Magnetic moments of Cr2CdBi (Fmmm)

The starting structure is that of Pd2PbBi (Cmc21), with Pd replaced by Cr, and Pb replaced by Cd.

Method
VASP relaxed the atoms and the lattice in PBE, with PBE PAW potentials (Cr_pv, Cd, Bi), a 520 eV cutoff, Gaussian smearing of 0.1 eV and 5×5×3 k-points along the computed cell's own vectors. The spins are collinear and spin–orbit coupling is left out, so no moment has an orbital part. An atom's moment is the part within a sphere round it, so the atoms' moments needn't add up to the cell's. In a test, such moments on V to Ni lay typically 0.2 to 0.4 μB from measured ordered moments. In a test, a search of spin orders like the one below ended with antiparallel spins for three in four known antiferromagnets, and with parallel ones for seven in eight ferromagnets.

Computing times, on virtual CPUs of a shared server
Method | k-points | Work | Runs | Total CPU time
PBE (VASP) | 5×5×3 | 1 cell of 16 atoms, relaxed | 60 | 23 h
A total includes any relaxation, mostly from another method's geometry, and further runs for band edges, spin states, other properties or references, whose cells and meshes can differ.

The atoms moved far, or the cell changed much in shape, as it relaxed. So its bonds may not be those of the starting structure. The PBE formation energy is against the pure elements, each relaxed by the same method, and has no fitted corrections. In a test on known compounds, such values lay typically 0.05 eV per atom from measured enthalpies, and over 0.18 in one case of ten.

Results
Net spin moment of the 16-atom cell: PBE gives 0.77 μB
Formation energy: PBE gives 0.462 eV/atom
Volume: PBE gives 20.52 Å³ per atom

In PBE the state given has antiparallel spins that don't cancel, and no gap or one of under 0.1 eV. Its spins started with sizes of 3 μB on Cr. The crystal was first relaxed from a start with parallel spins, and two other patterns of signs were then tried at that geometry. The lower lay 82 meV per atom of Cr below the first state, so it was relaxed in its turn and is the one given. The first had parallel spins, with a net moment of 33.13 μB for this cell. An order that wasn't tried may lie lower. The relaxation kept the symmetry of the atoms and their starting spins. Any distortions of under 0.02 Å were then averaged out. The crystal started in the space group Cmc21 and ended in Fmmm. That change may belong to this one state at 0 K, and need not be seen in a sample.

As the formation energy is positive, the crystal is unstable against its elements in this method.

Structure
The crystal is orthorhombic (Fmmm). Its 16-atom cell in extended XYZ format, in Å:
16
Lattice="4.2707 -4.0199 0 4.2707 4.0199 0 0 0 9.5616" pbc="T T T"
Cr 2.712 -2.01 5.001
Cr 4.271 2.01 2.234
Cr 5.83 2.01 0.22
Cr 4.271 2.01 7.768
Cr 4.271 -2.01 2.987
Cr 2.712 2.01 0.22
Cr 4.271 -2.01 7.014
Cr 5.83 -2.01 5.001
Cd 4.271 -3.515 0.22
Cd 4.271 0.505 5.001
Cd 4.271 -0.505 0.22
Cd 4.271 3.515 5.001
Bi 6.406 0 2.61
Bi 2.135 0 7.391
Bi 2.135 0 2.61
Bi 6.406 0 7.391

Spin moments in μB, in the same order of atoms:
PBE: 3.36 −3.28 3.36 −3.28 −3.28 3.36 −3.28 3.36 0.00 0.00 0.00 0.00 0.05 0.05 0.05 0.05